Relaxed structures: Ta2O5

In Ta2O5, every Ta atom was replaced by V or Nb. Each began in the structure of Ta2O5, and the atoms and the lattice relaxed within its symmetry.

V2O5 (Pmm2), unstable to distortion according to a learned potential, relaxed in PBEsol (GPAW):
{"group": "Pmm2", "cell": {"a": 3.553, "b": 6.985, "c": 5.95}, "sites": [["O", "1a", 0, 0, 0.1278], ["O", "1b", 0, 0.5, 0.863], ["O", "1c", 0.5, 0, 0.4549], ["O", "1d", 0.5, 0.5, 0.568], ["O", "2g", 0, 0.162, 0.7163], ["O", "2g", 0, 0.2982, 0.3414], ["O", "2h", 0.5, 0.2657, 0.0279], ["V", "1a", 0, 0, 0.4317], ["V", "1b", 0, 0.5, 0.5126], ["V", "2g", 0, 0.2523, 0.9724]]}

Nb2O5 (Pmm2), unstable to distortion according to a learned potential, relaxed in PBEsol (GPAW):
{"group": "Pmm2", "cell": {"a": 3.795, "b": 7.301, "c": 6.178}, "sites": [["Nb", "1a", 0, 0, 0.4565], ["Nb", "1b", 0, 0.5, 0.5235], ["Nb", "2g", 0, 0.252, 0.9933], ["O", "1a", 0, 0, 0.1137], ["O", "1b", 0, 0.5, 0.8578], ["O", "1c", 0.5, 0, 0.4263], ["O", "1d", 0.5, 0.5, 0.5626], ["O", "2g", 0, 0.1671, 0.7084], ["O", "2g", 0, 0.2946, 0.3358], ["O", "2h", 0.5, 0.2793, 0.0294]]}

V2O5 (Pmma), held on the lattice of Ta2O5, relaxed in PBEsol (GPAW):
{"group": "Pmma", "cell": {"a": 7.308, "b": 3.837, "c": 6.192}, "sites": [["O", "2d", 0, 0.5, 0.5], ["O", "2e", 0.25, 0, 0.5716], ["O", "2f", 0.25, 0.5, 0.9626], ["O", "4i", 0.0747, 0, 0.2008], ["V", "2c", 0, 0, 0.5], ["V", "2e", 0.25, 0, 0.0242]]}
